Ta3Nb3In2 (I4mm)

Ta3Nb3In2 was modelled from Ta3In (P4/mmm) by replacing 50% of the Ta by Nb in an ordered pattern.

How was it computed?
Structure relaxed by r2SCAN in our DFT code. Relaxed separately: the hybrid HSE06 (our DFT code) and PBEsol (our DFT code).

Computing times, on virtual CPUs of a shared AMD EPYC server
Method | k-points | One run
r2SCAN (our DFT code) | 8×8×8 | 99 s on 1 CPU
PBEsol (our DFT code) | 8×8×8 | 67 s on 1 CPU
SCAN+rVV10 (VASP) | 8×8×8 | not given
r2SCAN (our DFT code, second run) | 8×8×8 | 49 s on 1 CPU
HSE06 (our DFT code) | 7×7×7 | 49 s on 8 CPUs
HISS (our DFT code) | 7×7×7 | 53 s on 8 CPUs
One run is the wall time to compute the 8-atom cell from scratch, at fixed geometry with those k-points, plus any analysis of its bands, orbitals and charges, which differs between methods.

HSE06 tends to make a metal's bands too wide and its moments too large, so a GGA is often nearer to measurement. The density of states is a broadened average over interpolated bands, and can be 20% or more from the value at the Fermi level itself.

Where are the atoms?
The crystal is tetragonal (I4mm). Its primitive cell in JSON:
{"lattice_angstrom": [[-3.4294, 3.4294, 0.0], [-3.4294, -3.4294, 0.0], [3.4294, 0.0, 6.3871]], "species": ["In", "In", "Ta", "Ta", "Ta", "Nb", "Nb", "Nb"], "fractional": [[0.25, 0.25, 0.5], [0.75, 0.75, 0.5], [0.9996, 0.9996, 0.9992], [0.4996, 0.4996, 0.9992], [0.8848, 0.3848, 0.7697], [0.1153, 0.6153, 0.2306], [0.6165, 0.1165, 0.2329], [0.3841, 0.8841, 0.7682]]}

What does the calculation predict?
Property | Method and value
Formation energy (eV/atom) | r2SCAN gives −0.050, HSE06 gives −0.071, PBEsol gives −0.021
Volume per atom (Å³) | r2SCAN gives 18.78, HSE06 gives 18.71, PBEsol gives 18.35
Bulk modulus (GPa) | r2SCAN gives 159, PBEsol gives 163
Density of states within 0.4 eV of E_F (states/eV per atom) | r2SCAN gives 0.59, HSE06 gives 0.44, PBEsol gives 0.63

It has no band gap in r2SCAN, and the states at the Fermi level are mainly Nb d and Ta d. It has none in HSE06 or HISS either. The machine-learned potential SevenNet-0 has no result, as it relaxes the crystal to another structure.

What is known of its stability?
At 0 K, PBEsol finds no imaginary vibration at the zone centre. Its r2SCAN energy of mixing from Ta3In and Nb3In in the P4/mmm structure is −9 meV/atom.